Relaxed structures: MgZnSc4O8

A uniaxial stress strained MgZnSc4O8 along [001]. Positive strain is tensile. The atoms and the rest of the lattice relaxed, so that the only stress is the imposed one.

MgZnSc4O8 (F-43m), -2.4% uniaxial strain along [001], relaxed in r2SCAN (VASP):
{"group": "I-4m2", "cell": {"a": 6.242, "c": 8.546}, "sites": [["Mg", "2d", 0, 0.5, 0.75], ["O", "8i", 0, 0.2297, 0.6199], ["O", "8i", 0, 0.2703, 0.1297], ["Sc", "8i", 0, 0.249, 0.3752], ["Zn", "2a", 0, 0, 0]]}

MgZnSc4O8 (F-43m), -2.4% uniaxial strain along [001], relaxed in PBEsol (VASP):
{"group": "I-4m2", "cell": {"a": 6.218, "c": 8.512}, "sites": [["Mg", "2d", 0, 0.5, 0.75], ["O", "8i", 0, 0.2287, 0.6195], ["O", "8i", 0, 0.2706, 0.1297], ["Sc", "8i", 0, 0.2489, 0.3752], ["Zn", "2a", 0, 0, 0]]}

MgZnSc4O8 (F-43m), -1.2% uniaxial strain along [001], relaxed in r2SCAN (VASP):
{"group": "I-4m2", "cell": {"a": 6.216, "c": 8.651}, "sites": [["Mg", "2d", 0, 0.5, 0.75], ["O", "8i", 0, 0.2312, 0.6181], ["O", "8i", 0, 0.2686, 0.1317], ["Sc", "8i", 0, 0.2491, 0.3753], ["Zn", "2a", 0, 0, 0]]}

MgZnSc4O8 (F-43m), -1.2% uniaxial strain along [001], relaxed in PBEsol (VASP):
{"group": "I-4m2", "cell": {"a": 6.192, "c": 8.616}, "sites": [["Mg", "2c", 0, 0.5, 0.25], ["O", "8i", 0, 0.2303, 0.3823], ["O", "8i", 0, 0.2689, 0.8683], ["Sc", "8i", 0, 0.249, 0.6247], ["Zn", "2a", 0, 0, 0]]}

MgZnSc4O8 (F-43m), +1.2% uniaxial strain along [001], relaxed in r2SCAN (VASP):
{"group": "I-4m2", "cell": {"a": 6.167, "c": 8.861}, "sites": [["Mg", "2d", 0, 0.5, 0.75], ["O", "8i", 0, 0.2341, 0.6147], ["O", "8i", 0, 0.2655, 0.1352], ["Sc", "8i", 0, 0.2493, 0.3755], ["Zn", "2a", 0, 0, 0]]}

MgZnSc4O8 (F-43m), +1.2% uniaxial strain along [001], relaxed in PBEsol (VASP):
{"group": "I-4m2", "cell": {"a": 6.142, "c": 8.826}, "sites": [["Mg", "2d", 0, 0.5, 0.75], ["O", "8i", 0, 0.2332, 0.6142], ["O", "8i", 0, 0.2656, 0.1354], ["Sc", "8i", 0, 0.2492, 0.3755], ["Zn", "2a", 0, 0, 0]]}

MgZnSc4O8 (F-43m), +2.4% uniaxial strain along [001], relaxed in r2SCAN (VASP):
{"group": "I-4m2", "cell": {"a": 6.144, "c": 8.966}, "sites": [["Mg", "2d", 0, 0.5, 0.75], ["O", "8i", 0, 0.2354, 0.6132], ["O", "8i", 0, 0.2641, 0.1368], ["Sc", "8i", 0, 0.2494, 0.3756], ["Zn", "2a", 0, 0, 0]]}

MgZnSc4O8 (F-43m), +2.4% uniaxial strain along [001], relaxed in PBEsol (VASP):
{"group": "I-4m2", "cell": {"a": 6.118, "c": 8.93}, "sites": [["Mg", "2d", 0, 0.5, 0.75], ["O", "8i", 0, 0.2346, 0.6127], ["O", "8i", 0, 0.2641, 0.137], ["Sc", "8i", 0, 0.2493, 0.3757], ["Zn", "2a", 0, 0, 0]]}

MgZnSc4O8 (F-43m), +2.4% uniaxial strain along [001], other dimensions held, relaxed in r2SCAN (VASP):
{"group": "I-4m2", "cell": {"a": 6.191, "c": 8.966}, "sites": [["Mg", "2d", 0, 0.5, 0.75], ["O", "8i", 0, 0.2339, 0.6137], ["O", "8i", 0, 0.2655, 0.1362], ["Sc", "8i", 0, 0.2493, 0.3756], ["Zn", "2a", 0, 0, 0]]}

MgZnSc4O8 (F-43m), +2.4% uniaxial strain along [001], other dimensions held, relaxed in PBEsol (VASP):
{"group": "I-4m2", "cell": {"a": 6.167, "c": 8.93}, "sites": [["Mg", "2d", 0, 0.5, 0.75], ["O", "8i", 0, 0.2331, 0.6132], ["O", "8i", 0, 0.2656, 0.1364], ["Sc", "8i", 0, 0.2492, 0.3756], ["Zn", "2a", 0, 0, 0]]}
